Relaxed structures: Ba2CuP2O8

Films of Ba2CuP2O8 with (001) faces were cut to different thicknesses. Each has the bulk's composition, and bare surfaces. The in-plane lattice was held at the bulk's, and all atoms relaxed.

Ba2CuP2O8 (C2/m), spin-polarized, not the ground state, relaxed in HSE06:
{"group": "C2/m", "cell": {"a": 12.186, "b": 5.146, "c": 6.929, "beta": 105.54}, "sites": [["Ba", "4i", 0.1734, 0.5, 0.714], ["Cu", "2a", 0, 0, 0], ["O", "4i", 0.0469, 0.5, 0.3244], ["O", "4i", 0.2452, 0, 0.6589], ["O", "8j", 0.1215, 0.2566, 0.0647], ["P", "4i", 0.1331, 0.5, 0.2022]]}

Ba2CuP2O8 (C2/m), spin-polarized, not the ground state, relaxed in PBEsol:
{"group": "C2/m", "cell": {"a": 12.103, "b": 5.133, "c": 6.847, "beta": 105.6}, "sites": [["Ba", "4i", 0.1742, 0.5, 0.7147], ["Cu", "2a", 0, 0, 0], ["O", "4i", 0.0455, 0.5, 0.3253], ["O", "4i", 0.2434, 0, 0.6559], ["O", "8j", 0.1227, 0.2544, 0.0613], ["P", "4i", 0.1332, 0.5, 0.2022]]}

Ba2CuP2O8 (C2/m), spin-polarized, not the ground state, relaxed in r2SCAN:
{"group": "C2/m", "cell": {"a": 12.2, "b": 5.143, "c": 6.895, "beta": 105.63}, "sites": [["Ba", "4i", 0.1738, 0.5, 0.7146], ["Cu", "2a", 0, 0, 0], ["O", "4i", 0.0462, 0.5, 0.3233], ["O", "4i", 0.2455, 0, 0.6582], ["O", "8j", 0.1216, 0.2559, 0.0626], ["P", "4i", 0.1327, 0.5, 0.2015]]}

The (001) surface of Ba2CuP2O8 (C2/m), 6.6 Å film, spin-polarized, not the ground state, relaxed in HSE06:
13
Lattice="5.1459 0 0 -2.5729 6.0932 0 0 0 17.5398" pbc="T T F"
O 2.573 4.388 6.534
O 2.573 1.813 6.594
Ba 0 5.362 7.005
P 2.573 3.103 7.368
O -1.32 3.217 8.315
O 1.32 3.217 8.315
Cu 0 1.854 8.77
O 1.32 0.491 9.224
O 3.826 0.491 9.224
P 2.573 0.606 10.171
Ba 2.573 4.44 10.535
O 2.573 1.895 10.946
O 0 5.414 11.006

The (001) surface of Ba2CuP2O8 (C2/m), 6.6 Å film, spin-polarized, not the ground state, relaxed in PBEsol:
13
Lattice="5.1329 0 0 -2.5665 6.0518 0 0 0 17.5398" pbc="T T F"
O 2.566 4.389 6.548
O 2.566 1.793 6.596
Ba 0 5.325 7.03
P 2.566 3.087 7.377
O -1.305 3.215 8.336
O 1.305 3.215 8.336
Cu 0 1.842 8.77
O 1.305 0.469 9.204
O 3.828 0.469 9.204
P 2.566 0.596 10.163
Ba 2.566 4.41 10.51
O 2.566 1.891 10.943
O 0 5.347 10.992

The (001) surface of Ba2CuP2O8 (C2/m), 6.6 Å film, spin-polarized, not the ground state, relaxed in r2SCAN:
13
Lattice="5.1434 0 0 -2.5717 6.1001 0 0 0 17.5398" pbc="T T F"
O 2.572 4.396 6.547
O 2.572 1.818 6.602
Ba 0 5.365 7.003
P 2.572 3.106 7.38
O -1.315 3.225 8.33
O 1.315 3.225 8.33
Cu 0 1.856 8.77
O 1.315 0.488 9.209
O 3.828 0.488 9.209
P 2.572 0.607 10.16
Ba 2.572 4.448 10.537
O 2.572 1.895 10.938
O 0 5.417 10.993

The (001) surface of Ba2CuP2O8 (C2/m), 13.2 Å film, spin-polarized, not the ground state, relaxed in HSE06:
26
Lattice="5.1459 0 0 -2.5729 6.0932 0 0 0 24.1347" pbc="T T F"
O 2.573 4.382 6.49
O 2.573 1.809 6.57
Ba 0 5.346 6.944
P 2.573 3.104 7.338
O -1.317 3.222 8.278
O 1.317 3.222 8.278
Cu 0 1.866 8.708
O 1.323 0.498 9.167
O 3.823 0.498 9.167
P 2.573 0.611 10.092
Ba 2.573 4.488 10.619
O 2.573 1.884 10.909
O 0 5.473 11.008
O 0 0.09 13.126
O 2.573 3.679 13.226
Ba 2.573 1.075 13.515
P 2.573 4.952 14.043
O -1.323 5.065 14.968
O 1.323 5.065 14.968
Cu 0 3.697 15.426
O 1.317 2.341 15.857
O 3.829 2.341 15.857
P 2.573 2.459 16.796
Ba 0 0.217 17.191
O 2.573 1.181 17.645
O 2.573 3.754 17.565

The (001) surface of Ba2CuP2O8 (C2/m), 13.2 Å film, spin-polarized, not the ground state, relaxed in PBEsol:
26
Lattice="5.1329 0 0 -2.5665 6.0518 0 0 0 24.1347" pbc="T T F"
O 2.566 4.392 6.547
O 2.566 1.798 6.613
Ba 0 5.318 7.007
P 2.566 3.097 7.39
O -1.302 3.229 8.341
O 1.302 3.229 8.341
Cu 0 1.859 8.749
O 1.309 0.481 9.181
O 3.824 0.481 9.181
P 2.566 0.611 10.117
Ba 2.566 4.471 10.632
O 2.566 1.896 10.931
O 0 5.425 11.043
O 0 0.101 13.092
O 2.566 3.63 13.204
Ba 2.566 1.054 13.503
P 2.566 4.914 14.017
O -1.309 5.045 14.954
O 1.309 5.045 14.954
Cu 0 3.666 15.386
O 1.302 2.297 15.794
O 3.831 2.297 15.794
P 2.566 2.428 16.745
Ba 0 0.207 17.128
O 2.566 3.727 17.521
O 2.566 1.133 17.587

The (001) surface of Ba2CuP2O8 (C2/m), 13.2 Å film, spin-polarized, not the ground state, relaxed in r2SCAN:
26
Lattice="5.1434 0 0 -2.5717 6.1001 0 0 0 24.1347" pbc="T T F"
O 2.572 4.391 6.523
O 2.572 1.815 6.595
Ba 0 5.352 6.961
P 2.572 3.108 7.369
O -1.312 3.23 8.312
O 1.312 3.23 8.312
Cu 0 1.867 8.729
O 1.319 0.493 9.169
O 3.824 0.493 9.169
P 2.572 0.615 10.098
Ba 2.572 4.498 10.623
O 2.572 1.894 10.907
O 0 5.485 11.021
O 0 0.085 13.114
O 2.572 3.675 13.228
Ba 2.572 1.071 13.511
P 2.572 4.954 14.037
O -1.319 5.076 14.966
O 1.319 5.076 14.966
Cu 0 3.702 15.406
O 1.312 2.34 15.823
O 3.831 2.34 15.823
P 2.572 2.461 16.766
Ba 0 0.218 17.173
O 2.572 3.755 17.54
O 2.572 1.178 17.612

The (001) surface of Ba2CuP2O8 (C2/m), 19.8 Å film, spin-polarized, not the ground state, relaxed in HSE06:
39
Lattice="5.1459 0 0 -2.5729 6.0932 0 0 0 30.7296" pbc="T T F"
O 2.573 1.819 6.531
O 2.573 4.392 6.451
Ba 0 5.355 6.903
P 2.573 3.115 7.3
O -1.317 3.233 8.239
O 1.317 3.233 8.239
Cu 0 1.876 8.667
O 1.323 0.507 9.126
O 3.823 0.507 9.126
P 2.573 0.621 10.049
Ba 2.573 4.498 10.587
O 2.573 1.895 10.865
O 0 5.485 10.969
O 0 0.093 13.09
O 2.573 3.683 13.194
Ba 2.573 1.069 13.462
P 2.573 4.958 14.012
O -1.32 5.069 14.931
O 1.32 5.069 14.931
Cu 0 3.709 15.365
O 1.32 2.349 15.798
O 3.825 2.349 15.798
P 2.573 2.46 16.718
Ba 0 0.256 17.268
O 2.573 3.735 17.536
O 2.573 1.231 17.64
O 0 1.932 19.761
O 2.573 5.522 19.865
Ba 2.573 2.919 20.143
P 0 0.703 20.68
O 1.25 0.817 21.604
O 3.896 0.817 21.604
Cu 0 5.541 22.062
O -1.317 4.185 22.491
O 1.317 4.185 22.491
P 2.573 4.303 23.43
Ba 0 2.062 23.827
O 2.573 5.598 24.199
O 2.573 3.026 24.279

The (001) surface of Ba2CuP2O8 (C2/m), 19.8 Å film, spin-polarized, not the ground state, relaxed in PBEsol:
39
Lattice="5.1329 0 0 -2.5665 6.0518 0 0 0 30.7296" pbc="T T F"
O 2.566 4.398 6.547
O 2.566 1.804 6.615
Ba 0 5.324 7.006
P 2.566 3.104 7.391
O -1.302 3.236 8.342
O 1.302 3.236 8.342
Cu 0 1.866 8.748
O 1.309 0.486 9.179
O 3.824 0.486 9.179
P 2.566 0.619 10.115
Ba 2.566 4.48 10.638
O 2.566 1.905 10.926
O 0 5.435 11.044
O 0 0.11 13.098
O 2.566 3.641 13.213
Ba 2.566 1.054 13.49
P 2.566 4.926 14.028
O -1.306 5.056 14.959
O 1.306 5.056 14.959
Cu 0 3.683 15.365
O 1.306 2.311 15.771
O 3.827 2.311 15.771
P 2.566 2.441 16.701
Ba 0 0.261 17.24
O 2.566 3.726 17.517
O 2.566 1.205 17.632
O 0 1.932 19.685
O 2.566 5.462 19.804
Ba 2.566 2.887 20.092
P 0 0.696 20.615
O 1.258 0.829 21.55
O 3.875 0.829 21.55
Cu 0 5.501 21.982
O -1.302 4.131 22.388
O 1.302 4.131 22.388
P 2.566 4.263 23.339
Ba 0 2.043 23.724
O 2.566 5.563 24.114
O 2.566 2.969 24.183

The (001) surface of Ba2CuP2O8 (C2/m), 19.8 Å film, spin-polarized, not the ground state, relaxed in r2SCAN:
39
Lattice="5.1434 0 0 -2.5717 6.1001 0 0 0 30.7296" pbc="T T F"
O 2.572 4.405 6.499
O 2.572 1.829 6.571
Ba 0 5.365 6.937
P 2.572 3.122 7.346
O -1.312 3.244 8.289
O 1.312 3.244 8.289
Cu 0 1.88 8.704
O 1.319 0.505 9.143
O 3.824 0.505 9.143
P 2.572 0.628 10.071
Ba 2.572 4.511 10.607
O 2.572 1.907 10.88
O 0 5.499 10.997
O 0 0.088 13.096
O 2.572 3.68 13.212
Ba 2.572 1.066 13.475
P 2.572 4.96 14.024
O -1.317 5.08 14.948
O 1.317 5.08 14.948
Cu 0 3.713 15.365
O 1.317 2.346 15.782
O 3.827 2.346 15.782
P 2.572 2.466 16.705
Ba 0 0.26 17.254
O 2.572 3.746 17.517
O 2.572 1.238 17.633
O 0 1.927 19.733
O 2.572 5.518 19.85
Ba 2.572 2.915 20.122
P 0 0.698 20.659
O 1.253 0.821 21.587
O 3.891 0.821 21.587
Cu 0 5.546 22.026
O -1.312 4.182 22.441
O 1.312 4.182 22.441
P 2.572 4.304 23.384
Ba 0 2.061 23.793
O 2.572 3.021 24.23
O 2.572 5.597 24.158
